Relaxed structures: Nb12InAl3

A uniaxial stress strained Nb12InAl3 along [010]. Positive strain is tensile. The atoms and the rest of the lattice relaxed, so that the only stress is the imposed one.

Nb12InAl3 (Pmmm), relaxed in r2SCAN (VASP):
{"group": "Pmmm", "cell": {"a": 5.203, "b": 5.236, "c": 10.394}, "sites": [["Al", "1a", 0, 0, 0], ["Al", "2t", 0.5, 0.5, 0.2501], ["In", "1c", 0, 0, 0.5], ["Nb", "2k", 0.2408, 0.5, 0], ["Nb", "2l", 0.2612, 0.5, 0.5], ["Nb", "2s", 0.5, 0, 0.1255], ["Nb", "2s", 0.5, 0, 0.3683], ["Nb", "4u", 0, 0.2554, 0.2426]]}

Nb12InAl3 (Pmmm), relaxed in PBEsol (VASP):
{"group": "Pmmm", "cell": {"a": 5.165, "b": 5.189, "c": 10.314}, "sites": [["Al", "1a", 0, 0, 0], ["Al", "2t", 0.5, 0.5, 0.2499], ["In", "1c", 0, 0, 0.5], ["Nb", "2k", 0.2431, 0.5, 0], ["Nb", "2l", 0.2601, 0.5, 0.5], ["Nb", "2s", 0.5, 0, 0.1257], ["Nb", "2s", 0.5, 0, 0.369], ["Nb", "4u", 0, 0.2553, 0.2434]]}

Nb12InAl3 (Pmmm), -1.5% uniaxial strain along [010], relaxed in r2SCAN (VASP):
{"group": "Pmmm", "cell": {"a": 5.157, "b": 5.229, "c": 10.45}, "sites": [["Al", "1a", 0, 0, 0], ["Al", "2t", 0.5, 0.5, 0.2495], ["In", "1c", 0, 0, 0.5], ["Nb", "2o", 0.5, 0.2467, 0], ["Nb", "2p", 0.5, 0.2642, 0.5], ["Nb", "2r", 0, 0.5, 0.1236], ["Nb", "2r", 0, 0.5, 0.3699], ["Nb", "4w", 0.2551, 0, 0.2431]]}

Nb12InAl3 (Pmmm), -1.5% uniaxial strain along [010], relaxed in PBEsol (VASP):
{"group": "Pmmm", "cell": {"a": 5.111, "b": 5.192, "c": 10.364}, "sites": [["Al", "1a", 0, 0, 0], ["Al", "2t", 0.5, 0.5, 0.2496], ["In", "1c", 0, 0, 0.5], ["Nb", "2o", 0.5, 0.2487, 0], ["Nb", "2p", 0.5, 0.2629, 0.5], ["Nb", "2r", 0, 0.5, 0.1239], ["Nb", "2r", 0, 0.5, 0.3705], ["Nb", "4w", 0.2552, 0, 0.244]]}

Nb12InAl3 (Pmmm), -0.75% uniaxial strain along [010], relaxed in r2SCAN (VASP):
{"group": "Pmmm", "cell": {"a": 5.197, "b": 5.215, "c": 10.421}, "sites": [["Al", "1a", 0, 0, 0], ["Al", "2t", 0.5, 0.5, 0.2498], ["In", "1c", 0, 0, 0.5], ["Nb", "2o", 0.5, 0.2429, 0], ["Nb", "2p", 0.5, 0.2627, 0.5], ["Nb", "2r", 0, 0.5, 0.1246], ["Nb", "2r", 0, 0.5, 0.369], ["Nb", "4w", 0.2551, 0, 0.2428]]}

Nb12InAl3 (Pmmm), -0.75% uniaxial strain along [010], relaxed in PBEsol (VASP):
{"group": "Pmmm", "cell": {"a": 5.15, "b": 5.178, "c": 10.338}, "sites": [["Al", "1a", 0, 0, 0], ["Al", "2t", 0.5, 0.5, 0.2498], ["In", "1c", 0, 0, 0.5], ["Nb", "2o", 0.5, 0.2451, 0], ["Nb", "2p", 0.5, 0.2615, 0.5], ["Nb", "2r", 0, 0.5, 0.1248], ["Nb", "2r", 0, 0.5, 0.3697], ["Nb", "4w", 0.2552, 0, 0.2436]]}

Nb12InAl3 (Pmmm), +0.75% uniaxial strain along [010], relaxed in r2SCAN (VASP):
{"group": "Pmmm", "cell": {"a": 5.192, "b": 5.275, "c": 10.369}, "sites": [["Al", "1a", 0, 0, 0], ["Al", "2t", 0.5, 0.5, 0.2503], ["In", "1c", 0, 0, 0.5], ["Nb", "2k", 0.2397, 0.5, 0], ["Nb", "2l", 0.2598, 0.5, 0.5], ["Nb", "2s", 0.5, 0, 0.1263], ["Nb", "2s", 0.5, 0, 0.3677], ["Nb", "4u", 0, 0.2556, 0.2424]]}

Nb12InAl3 (Pmmm), +0.75% uniaxial strain along [010], relaxed in PBEsol (VASP):
{"group": "Pmmm", "cell": {"a": 5.154, "b": 5.227, "c": 10.292}, "sites": [["Al", "1a", 0, 0, 0], ["Al", "2t", 0.5, 0.5, 0.2501], ["In", "1c", 0, 0, 0.5], ["Nb", "2k", 0.2415, 0.5, 0], ["Nb", "2l", 0.2587, 0.5, 0.5], ["Nb", "2s", 0.5, 0, 0.1265], ["Nb", "2s", 0.5, 0, 0.3686], ["Nb", "4u", 0, 0.2554, 0.2432]]}

Nb12InAl3 (Pmmm), +1.5% uniaxial strain along [010], relaxed in r2SCAN (VASP):
{"group": "Pmmm", "cell": {"a": 5.182, "b": 5.314, "c": 10.347}, "sites": [["Al", "1a", 0, 0, 0], ["Al", "2t", 0.5, 0.5, 0.2505], ["In", "1c", 0, 0, 0.5], ["Nb", "2k", 0.2389, 0.5, 0], ["Nb", "2l", 0.2584, 0.5, 0.5], ["Nb", "2s", 0.5, 0, 0.1269], ["Nb", "2s", 0.5, 0, 0.3672], ["Nb", "4u", 0, 0.2557, 0.2423]]}

Nb12InAl3 (Pmmm), +1.5% uniaxial strain along [010], relaxed in PBEsol (VASP):
{"group": "Pmmm", "cell": {"a": 5.145, "b": 5.266, "c": 10.271}, "sites": [["Al", "1a", 0, 0, 0], ["Al", "2t", 0.5, 0.5, 0.2502], ["In", "1c", 0, 0, 0.5], ["Nb", "2k", 0.2405, 0.5, 0], ["Nb", "2l", 0.2574, 0.5, 0.5], ["Nb", "2s", 0.5, 0, 0.127], ["Nb", "2s", 0.5, 0, 0.3682], ["Nb", "4u", 0, 0.2555, 0.2431]]}

Nb12InAl3 (Pmmm), +1.5% uniaxial strain along [010], other dimensions held, relaxed in r2SCAN (VASP):
{"group": "Pmmm", "cell": {"a": 5.202, "b": 5.314, "c": 10.394}, "sites": [["Al", "1a", 0, 0, 0], ["Al", "2t", 0.5, 0.5, 0.2505], ["In", "1c", 0, 0, 0.5], ["Nb", "2k", 0.2389, 0.5, 0], ["Nb", "2l", 0.2592, 0.5, 0.5], ["Nb", "2s", 0.5, 0, 0.1267], ["Nb", "2s", 0.5, 0, 0.3674], ["Nb", "4u", 0, 0.2556, 0.2421]]}

Nb12InAl3 (Pmmm), +1.5% uniaxial strain along [010], other dimensions held, relaxed in PBEsol (VASP):
{"group": "Pmmm", "cell": {"a": 5.165, "b": 5.266, "c": 10.315}, "sites": [["Al", "1a", 0, 0, 0], ["Al", "2t", 0.5, 0.5, 0.2502], ["In", "1c", 0, 0, 0.5], ["Nb", "2k", 0.2405, 0.5, 0], ["Nb", "2l", 0.2581, 0.5, 0.5], ["Nb", "2s", 0.5, 0, 0.1268], ["Nb", "2s", 0.5, 0, 0.3683], ["Nb", "4u", 0, 0.2555, 0.243]]}
